Relaxed structures: Fe2PtNi4

Films of Fe2PtNi4 with (010) faces were cut to different thicknesses. Each has the bulk's composition, and bare surfaces. Indices refer to the conventional cell of the ordered crystal (Cm). The in-plane lattice was held at the bulk's, and all atoms relaxed.

Fe2PtNi4 (Cm), spin-polarized, relaxed in PBEsol:
{"group": "Cm", "cell": {"a": 8.343, "b": 2.575, "c": 7.481, "beta": 94.7}, "sites": [["Fe", "2a", 0.1438, 0, 0.567], ["Fe", "2a", 0.2837, 0, 0.1577], ["Ni", "2a", 0.0704, 0.5, 0.2957], ["Ni", "2a", 0.2162, 0.5, 0.8435], ["Ni", "2a", 0.3558, 0.5, 0.4329], ["Ni", "2a", 0.4301, 0, 0.7054], ["Pt", "2a", 0.5, 0.5, 0.9977]]}

The (010) surface of Fe2PtNi4 (Cm), 3.9 Å film, spin-polarized, relaxed in r2SCAN:
21
Lattice="7.4976 0.0324 0 -0.649 8.3805 0 0 0 15.5745" pbc="T T F"
Pt -0.309 4.186 6.414
Ni 2.162 0.601 6.633
Fe 6.209 1.878 6.602
Fe 3.018 3.003 6.629
Ni 3.811 5.448 6.632
Ni 0.651 6.562 6.601
Ni 4.676 7.763 6.62
Pt 0.011 0.013 7.787
Ni 4.227 1.238 7.787
Ni 0.939 2.406 7.787
Ni 5.035 3.656 7.787
Ni 1.761 4.726 7.787
Fe 5.901 5.97 7.787
Fe 2.677 7.204 7.787
Ni 2.162 0.601 8.941
Fe 3.018 3.003 8.945
Ni 3.811 5.448 8.943
Fe 6.209 1.878 8.973
Ni 0.651 6.562 8.974
Ni 4.676 7.763 8.955
Pt -0.309 4.186 9.16

The (010) surface of Fe2PtNi4 (Cm), 3.9 Å film, spin-polarized, relaxed in PBEsol:
21
Lattice="7.4805 0.0002 0 -0.6832 8.3151 0 0 0 15.5745" pbc="T T F"
Pt 7.135 4.16 6.454
Ni 2.173 0.588 6.634
Fe 6.198 1.818 6.61
Fe 2.963 2.965 6.636
Ni 3.811 5.374 6.633
Ni 0.619 6.515 6.609
Ni 4.632 7.694 6.626
Pt 0.014 0.006 7.787
Ni 4.204 1.224 7.787
Ni 0.915 2.37 7.787
Ni 4.991 3.57 7.787
Ni 1.762 4.713 7.787
Fe 5.859 5.918 7.787
Fe 2.644 7.124 7.787
Ni 2.173 0.588 8.941
Fe 2.963 2.965 8.938
Ni 3.811 5.374 8.941
Ni 4.632 7.694 8.949
Fe 6.198 1.818 8.965
Ni 0.619 6.515 8.965
Pt 7.135 4.16 9.121

The (010) surface of Fe2PtNi4 (Cm), 5.1 Å film, spin-polarized, relaxed in r2SCAN:
28
Lattice="7.4976 0.0324 0 -0.649 8.3805 0 0 0 16.8618" pbc="T T F"
Fe 6.129 1.879 6.522
Pt -0.292 4.174 6.492
Ni 2.201 0.599 6.641
Fe 3.03 3.015 6.586
Ni 3.844 5.398 6.64
Ni 0.668 6.549 6.571
Ni 4.619 7.8 6.608
Pt -0.001 0.045 7.548
Fe 5.899 6.009 7.665
Fe 2.686 7.174 7.727
Ni 4.182 1.256 7.787
Ni 0.961 2.408 7.758
Ni 5.044 3.61 7.773
Ni 1.794 4.751 7.756
Ni 2.119 0.561 9.106
Fe 3.01 2.984 9.135
Ni 3.858 5.446 9.075
Ni 0.637 6.598 9.103
Ni 4.72 7.8 9.089
Fe 6.224 1.819 9.196
Pt -0.325 4.235 9.314
Ni 4.169 1.208 10.221
Ni 1.877 4.789 10.22
Ni 0.993 2.359 10.291
Ni 4.944 3.61 10.253
Fe 5.805 6.069 10.34
Fe 2.706 7.205 10.275
Pt -0.616 8.364 10.37

The (010) surface of Fe2PtNi4 (Cm), 5.1 Å film, spin-polarized, relaxed in PBEsol:
28
Lattice="7.4805 0.0002 0 -0.6832 8.3151 0 0 0 16.8618" pbc="T T F"
Pt -0.32 4.146 6.522
Fe 6.148 1.828 6.602
Ni 0.643 6.495 6.613
Ni 4.576 7.715 6.634
Ni 2.201 0.599 6.652
Fe 2.976 2.974 6.662
Ni 3.814 5.346 6.664
Pt 0.003 0.014 7.578
Fe 5.869 5.942 7.688
Ni 4.186 1.222 7.795
Ni 0.921 2.366 7.756
Ni 5.015 3.564 7.786
Ni 1.782 4.727 7.784
Fe 2.628 7.11 7.751
Ni 2.124 0.57 9.077
Fe 2.969 2.952 9.11
Ni 3.845 5.379 9.066
Ni 0.579 6.524 9.105
Ni 4.674 7.722 9.076
Fe 6.211 1.784 9.174
Pt -0.339 4.171 9.283
Ni 4.155 1.188 10.198
Ni 0.985 2.338 10.249
Ni 4.918 3.558 10.228
Ni 1.86 4.756 10.21
Fe 2.634 7.132 10.199
Fe 5.806 5.986 10.26
Pt -0.662 8.304 10.34

The (010) surface of Fe2PtNi4 (Cm), 6.4 Å film, spin-polarized, relaxed in r2SCAN:
35
Lattice="7.4976 0.0324 0 -0.649 8.3805 0 0 0 18.149" pbc="T T F"
Pt -0.288 4.188 6.455
Fe 6.143 1.863 6.581
Fe 3.032 2.999 6.625
Ni 3.819 5.44 6.643
Ni 0.689 6.556 6.6
Ni 4.626 7.793 6.627
Ni 2.186 0.576 6.653
Pt 0.004 0.018 7.617
Fe 5.876 6.013 7.677
Ni 4.179 1.231 7.813
Ni 0.974 2.384 7.753
Ni 5.018 3.636 7.753
Ni 1.812 4.755 7.761
Fe 2.685 7.203 7.766
Ni 2.122 0.604 9.075
Fe 6.218 1.834 9.075
Fe 3.019 2.998 9.075
Pt -0.315 4.21 9.075
Ni 3.836 5.428 9.075
Ni 0.639 6.606 9.075
Ni 4.727 7.775 9.075
Ni 4.179 1.231 10.336
Ni 0.974 2.384 10.396
Ni 5.018 3.636 10.396
Ni 1.812 4.755 10.388
Fe 2.685 7.203 10.383
Pt 0.004 0.018 10.532
Fe 5.876 6.013 10.472
Ni 2.186 0.576 11.496
Fe 3.032 2.999 11.524
Ni 3.819 5.44 11.506
Ni 0.689 6.556 11.549
Ni 4.626 7.793 11.522
Fe 6.143 1.863 11.568
Pt -0.288 4.188 11.694

The (010) surface of Fe2PtNi4 (Cm), 6.4 Å film, spin-polarized, relaxed in PBEsol:
35
Lattice="7.4805 0.0002 0 -0.6832 8.3151 0 0 0 18.149" pbc="T T F"
Pt -0.332 4.154 6.483
Fe 6.129 1.81 6.615
Ni 0.65 6.493 6.639
Ni 2.199 0.567 6.67
Fe 2.992 2.967 6.656
Ni 3.815 5.37 6.673
Ni 4.576 7.725 6.656
Pt 0.006 0.011 7.635
Ni 0.946 2.356 7.739
Fe 5.845 5.953 7.71
Ni 4.173 1.217 7.824
Ni 4.987 3.566 7.785
Ni 1.804 4.72 7.781
Fe 2.642 7.121 7.788
Ni 2.114 0.608 9.075
Fe 6.221 1.786 9.075
Fe 2.968 2.964 9.075
Pt -0.329 4.167 9.075
Ni 3.819 5.36 9.075
Ni 0.592 6.551 9.075
Ni 4.685 7.705 9.075
Ni 4.173 1.217 10.325
Ni 0.946 2.356 10.41
Ni 4.987 3.566 10.364
Ni 1.804 4.72 10.368
Fe 5.845 5.953 10.439
Fe 2.642 7.121 10.361
Pt 0.006 0.011 10.514
Ni 2.199 0.567 11.479
Fe 6.129 1.81 11.534
Fe 2.992 2.967 11.493
Ni 3.815 5.37 11.476
Ni 0.65 6.493 11.51
Ni 4.576 7.725 11.493
Pt -0.332 4.154 11.666
